Relaxed structures: CrPO4

In CrPO4, every P atom was replaced by N, V or As. Each began in the structure of CrPO4, and the atoms and the lattice relaxed within its symmetry.

CrPO4 (Cmcm), spin-polarized, not the ground state, relaxed in LDA (CP2K):
{"group": "Cmcm", "cell": {"a": 5.116, "b": 7.689, "c": 6.044}, "sites": [["Cr", "4a", 0, 0, 0], ["O", "8f", 0, 0.2456, 0.0392], ["O", "8g", 0.2483, 0.4724, 0.25], ["P", "4c", 0, 0.3495, 0.25]]}

CrNO4 (Cmcm), spin-polarized, unstable to distortion according to a learned potential, relaxed in PBEsol (VASP):
{"group": "Cmcm", "cell": {"a": 6.5, "b": 10.048, "c": 5.302}, "sites": [["Cr", "4a", 0, 0, 0], ["N", "4c", 0, 0.2619, 0.75], ["O", "8f", 0, 0.1992, 0.5447], ["O", "8g", 0.1847, 0.0127, 0.25]]}

CrNO4 (Cmcm), spin-polarized, unstable to distortion according to a learned potential, relaxed in LDA (CP2K):
{"group": "Cmcm", "cell": {"a": 5.898, "b": 9.348, "c": 5.266}, "sites": [["Cr", "4a", 0, 0, 0], ["N", "4c", 0, 0.2781, 0.75], ["O", "8f", 0, 0.2113, 0.5442], ["O", "8g", 0.2021, 0.0136, 0.25]]}

CrVO4 (Cmcm), spin-polarized, relaxed in LDA (CP2K):
{"group": "Cmcm", "cell": {"a": 5.492, "b": 8.09, "c": 5.919}, "sites": [["Cr", "4a", 0, 0, 0], ["O", "8f", 0, 0.2335, 0.0278], ["O", "8g", 0.2311, 0.0185, 0.75], ["V", "4c", 0, 0.3576, 0.25]]}

CrAsO4 (Cmcm), spin-polarized, not the ground state, relaxed in LDA (CP2K):
{"group": "Cmcm", "cell": {"a": 5.315, "b": 7.981, "c": 6.019}, "sites": [["As", "4c", 0, 0.3468, 0.25], ["Cr", "4a", 0, 0, 0], ["O", "8f", 0, 0.2391, 0.0132], ["O", "8g", 0.2422, 0.0155, 0.75]]}

CrVO4 (Cmcm), held on the lattice of CrPO4, spin-polarized, relaxed in r2SCAN (VASP):
{"group": "Cmcm", "cell": {"a": 5.169, "b": 7.775, "c": 6.146}, "sites": [["Cr", "4a", 0, 0, 0], ["O", "8f", 0, 0.2456, 0.0182], ["O", "8g", 0.2348, 0.0052, 0.75], ["V", "4c", 0, 0.3566, 0.25]]}

CrVO4 (Cmcm), held on the lattice of CrPO4, spin-polarized, relaxed in PBEsol (VASP):
{"group": "Cmcm", "cell": {"a": 5.155, "b": 7.782, "c": 6.125}, "sites": [["Cr", "4a", 0, 0, 0], ["O", "8f", 0, 0.2422, 0.0184], ["O", "8g", 0.2328, 0.0063, 0.75], ["V", "4c", 0, 0.3553, 0.25]]}

CrVO4 (Cmcm), held on the lattice of CrPO4, spin-polarized, relaxed in LDA (CP2K):
{"group": "Cmcm", "cell": {"a": 5.116, "b": 7.689, "c": 6.044}, "sites": [["Cr", "4a", 0, 0, 0], ["O", "8f", 0, 0.2428, 0.5156], ["O", "8g", 0.2328, 0.0046, 0.25], ["V", "4c", 0, 0.3557, 0.75]]}
